Relaxed structures: MgTiN2

In MgTiN2, every Ti atom was replaced by V or Hf. Each began in the structure of MgTiN2, and the atoms and the lattice relaxed within its symmetry.

MgTiN2 (R-3m), relaxed in MS1 (VASP):
{"group": "R-3m", "cell": {"a": 3.019, "c": 14.961}, "sites": [["Mg", "3a", 0, 0, 0], ["N", "6c", 0, 0, 0.2434], ["Ti", "3b", 0, 0, 0.5]]}

MgVN2 (R-3m), relaxed in PBEsol (VASP):
{"group": "R-3m", "cell": {"a": 2.888, "c": 14.964}, "sites": [["Mg", "3a", 0, 0, 0], ["N", "6c", 0, 0, 0.2436], ["V", "3b", 0, 0, 0.5]]}

MgVN2 (R-3m), relaxed in MS1 (VASP):
{"group": "R-3m", "cell": {"a": 2.91, "c": 14.98}, "sites": [["Mg", "3a", 0, 0, 0], ["N", "6c", 0, 0, 0.2439], ["V", "3b", 0, 0, 0.5]]}

MgHfN2 (R-3m), relaxed in MS1 (VASP):
{"group": "R-3m", "cell": {"a": 3.172, "c": 15.318}, "sites": [["Hf", "3b", 0, 0, 0.5], ["Mg", "3a", 0, 0, 0], ["N", "6c", 0, 0, 0.2456]]}

MgHfN2 (R-3m), held on the lattice of MgTiN2, relaxed in r2SCAN (VASP):
{"group": "R-3m", "cell": {"a": 3.011, "c": 14.929}, "sites": [["Hf", "3b", 0, 0, 0.5], ["Mg", "3a", 0, 0, 0], ["N", "6c", 0, 0, 0.2486]]}

MgHfN2 (R-3m), held on the lattice of MgTiN2, relaxed in PBEsol (VASP):
{"group": "R-3m", "cell": {"a": 2.999, "c": 14.896}, "sites": [["Hf", "3b", 0, 0, 0.5], ["Mg", "3a", 0, 0, 0], ["N", "6c", 0, 0, 0.2487]]}

MgHfN2 (R-3m), held on the lattice of MgTiN2, relaxed in MS1 (VASP):
{"group": "R-3m", "cell": {"a": 3.019, "c": 14.962}, "sites": [["Hf", "3b", 0, 0, 0.5], ["Mg", "3a", 0, 0, 0], ["N", "6c", 0, 0, 0.2485]]}
